Relaxed structures: Mg3ZnSe4

Biaxial strain was applied to Mg3ZnSe4 in the (010) plane. Positive strain is tensile. Indices refer to the conventional cell of the ordered crystal (Amm2). On the tetragonal axes of the simpler crystal in which Zn and Mg aren't told apart, (010) is of the type {110}. The atoms and the rest of the lattice relaxed, so that the only stress is the imposed one.

Mg3ZnSe4 (Amm2), relaxed in optPBE-vdW (VASP):
{"group": "Amm2", "cell": {"a": 4.252, "b": 10.216, "c": 10.071}, "sites": [["Mg", "2a", 0, 0, 0.8292], ["Mg", "4e", 0.5, 0.1733, 0.4986], ["Se", "2b", 0.5, 0, 0.3049], ["Se", "2b", 0.5, 0, 0.6878], ["Se", "4d", 0, 0.1866, 0.0047], ["Zn", "2a", 0, 0, 0.1713]]}

Mg3ZnSe4 (Amm2), -2% biaxial strain in the (010) plane, relaxed in r2SCAN (our DFT code):
{"group": "Amm2", "cell": {"a": 4.117, "b": 10.356, "c": 9.759}, "sites": [["Mg", "2a", 0, 0, 0.8324], ["Mg", "4e", 0.5, 0.1731, 0.4975], ["Se", "2b", 0.5, 0, 0.3041], ["Se", "2b", 0.5, 0, 0.6855], ["Se", "4d", 0, 0.185, 0.0068], ["Zn", "2a", 0, 0, 0.1692]]}

Mg3ZnSe4 (Amm2), -2% biaxial strain in the (010) plane, relaxed in PBEsol (our DFT code):
{"group": "Amm2", "cell": {"a": 4.105, "b": 10.357, "c": 9.731}, "sites": [["Mg", "2a", 0, 0, 0.8323], ["Mg", "4e", 0.5, 0.1737, 0.4968], ["Se", "2b", 0.5, 0, 0.3039], ["Se", "2b", 0.5, 0, 0.6843], ["Se", "4d", 0, 0.1839, 0.0081], ["Zn", "2a", 0, 0, 0.1696]]}

Mg3ZnSe4 (Amm2), -2% biaxial strain in the (010) plane, relaxed in optPBE-vdW (VASP):
{"group": "Amm2", "cell": {"a": 4.168, "b": 10.436, "c": 9.87}, "sites": [["Mg", "2a", 0, 0, 0.8314], ["Mg", "4e", 0.5, 0.1735, 0.4984], ["Se", "2b", 0.5, 0, 0.3062], ["Se", "2b", 0.5, 0, 0.6858], ["Se", "4d", 0, 0.1856, 0.0049], ["Zn", "2a", 0, 0, 0.1699]]}

Mg3ZnSe4 (Amm2), -1% biaxial strain in the (010) plane, relaxed in r2SCAN (our DFT code):
{"group": "Amm2", "cell": {"a": 4.159, "b": 10.248, "c": 9.859}, "sites": [["Mg", "2a", 0, 0, 0.8312], ["Mg", "4e", 0.5, 0.173, 0.4976], ["Se", "2b", 0.5, 0, 0.3034], ["Se", "2b", 0.5, 0, 0.6865], ["Se", "4d", 0, 0.1854, 0.0068], ["Zn", "2a", 0, 0, 0.17]]}

Mg3ZnSe4 (Amm2), -1% biaxial strain in the (010) plane, relaxed in PBEsol (our DFT code):
{"group": "Amm2", "cell": {"a": 4.147, "b": 10.243, "c": 9.83}, "sites": [["Mg", "2a", 0, 0, 0.8311], ["Mg", "4e", 0.5, 0.1736, 0.4969], ["Se", "2b", 0.5, 0, 0.303], ["Se", "2b", 0.5, 0, 0.6854], ["Se", "4d", 0, 0.1844, 0.008], ["Zn", "2a", 0, 0, 0.1705]]}

Mg3ZnSe4 (Amm2), -1% biaxial strain in the (010) plane, relaxed in optPBE-vdW (VASP):
{"group": "Amm2", "cell": {"a": 4.21, "b": 10.325, "c": 9.97}, "sites": [["Mg", "2a", 0, 0, 0.8303], ["Mg", "4e", 0.5, 0.1734, 0.4985], ["Se", "2b", 0.5, 0, 0.3055], ["Se", "2b", 0.5, 0, 0.6869], ["Se", "4d", 0, 0.1861, 0.0048], ["Zn", "2a", 0, 0, 0.1707]]}

Mg3ZnSe4 (Amm2), +1% biaxial strain in the (010) plane, relaxed in r2SCAN (our DFT code):
{"group": "Amm2", "cell": {"a": 4.243, "b": 10.034, "c": 10.058}, "sites": [["Mg", "2a", 0, 0, 0.8292], ["Mg", "4e", 0.5, 0.1729, 0.4979], ["Se", "2b", 0.5, 0, 0.3021], ["Se", "2b", 0.5, 0, 0.6884], ["Se", "4d", 0, 0.1865, 0.0066], ["Zn", "2a", 0, 0, 0.1713]]}

Mg3ZnSe4 (Amm2), +1% biaxial strain in the (010) plane, relaxed in PBEsol (our DFT code):
{"group": "Amm2", "cell": {"a": 4.23, "b": 10.018, "c": 10.029}, "sites": [["Mg", "2a", 0, 0, 0.829], ["Mg", "4e", 0.5, 0.1733, 0.4972], ["Se", "2b", 0.5, 0, 0.3015], ["Se", "2b", 0.5, 0, 0.6876], ["Se", "4d", 0, 0.1855, 0.0078], ["Zn", "2a", 0, 0, 0.1718]]}

Mg3ZnSe4 (Amm2), +1% biaxial strain in the (010) plane, relaxed in optPBE-vdW (VASP):
{"group": "Amm2", "cell": {"a": 4.295, "b": 10.107, "c": 10.172}, "sites": [["Mg", "2a", 0, 0, 0.8283], ["Mg", "4e", 0.5, 0.1732, 0.4987], ["Se", "2b", 0.5, 0, 0.3042], ["Se", "2b", 0.5, 0, 0.6888], ["Se", "4d", 0, 0.1872, 0.0047], ["Zn", "2a", 0, 0, 0.1719]]}

Mg3ZnSe4 (Amm2), +2% biaxial strain in the (010) plane, relaxed in r2SCAN (our DFT code):
{"group": "Amm2", "cell": {"a": 4.285, "b": 9.93, "c": 10.158}, "sites": [["Mg", "2a", 0, 0, 0.8283], ["Mg", "4e", 0.5, 0.1729, 0.498], ["Se", "2b", 0.5, 0, 0.3016], ["Se", "2b", 0.5, 0, 0.6893], ["Se", "4d", 0, 0.1871, 0.0065], ["Zn", "2a", 0, 0, 0.1718]]}

Mg3ZnSe4 (Amm2), +2% biaxial strain in the (010) plane, relaxed in PBEsol (our DFT code):
{"group": "Amm2", "cell": {"a": 4.272, "b": 9.908, "c": 10.128}, "sites": [["Mg", "2a", 0, 0, 0.828], ["Mg", "4e", 0.5, 0.1732, 0.4973], ["Se", "2b", 0.5, 0, 0.3009], ["Se", "2b", 0.5, 0, 0.6887], ["Se", "4d", 0, 0.1862, 0.0077], ["Zn", "2a", 0, 0, 0.1723]]}

Mg3ZnSe4 (Amm2), +2% biaxial strain in the (010) plane, relaxed in optPBE-vdW (VASP):
{"group": "Amm2", "cell": {"a": 4.338, "b": 10.002, "c": 10.273}, "sites": [["Mg", "2a", 0, 0, 0.8274], ["Mg", "4e", 0.5, 0.1731, 0.4988], ["Se", "2b", 0.5, 0, 0.3037], ["Se", "2b", 0.5, 0, 0.6897], ["Se", "4d", 0, 0.1879, 0.0046], ["Zn", "2a", 0, 0, 0.1723]]}

Mg3ZnSe4 (Amm2), +2% biaxial strain in the (010) plane, other dimensions held, relaxed in r2SCAN (our DFT code):
{"group": "Amm2", "cell": {"a": 4.285, "b": 10.14, "c": 10.158}, "sites": [["Mg", "2a", 0, 0, 0.829], ["Mg", "4e", 0.5, 0.1733, 0.4982], ["Se", "2b", 0.5, 0, 0.3028], ["Se", "2b", 0.5, 0, 0.6878], ["Se", "4d", 0, 0.1857, 0.0065], ["Zn", "2a", 0, 0, 0.1712]]}

Mg3ZnSe4 (Amm2), +2% biaxial strain in the (010) plane, other dimensions held, relaxed in PBEsol (our DFT code):
{"group": "Amm2", "cell": {"a": 4.272, "b": 10.13, "c": 10.128}, "sites": [["Mg", "2a", 0, 0, 0.8287], ["Mg", "4e", 0.5, 0.1737, 0.4975], ["Se", "2b", 0.5, 0, 0.3022], ["Se", "2b", 0.5, 0, 0.687], ["Se", "4d", 0, 0.1846, 0.0077], ["Zn", "2a", 0, 0, 0.1717]]}

Mg3ZnSe4 (Amm2), +2% biaxial strain in the (010) plane, other dimensions held, relaxed in optPBE-vdW (VASP):
{"group": "Amm2", "cell": {"a": 4.338, "b": 10.216, "c": 10.273}, "sites": [["Mg", "2a", 0, 0, 0.828], ["Mg", "4e", 0.5, 0.1736, 0.499], ["Se", "2b", 0.5, 0, 0.305], ["Se", "2b", 0.5, 0, 0.6881], ["Se", "4d", 0, 0.1864, 0.0045], ["Zn", "2a", 0, 0, 0.1719]]}
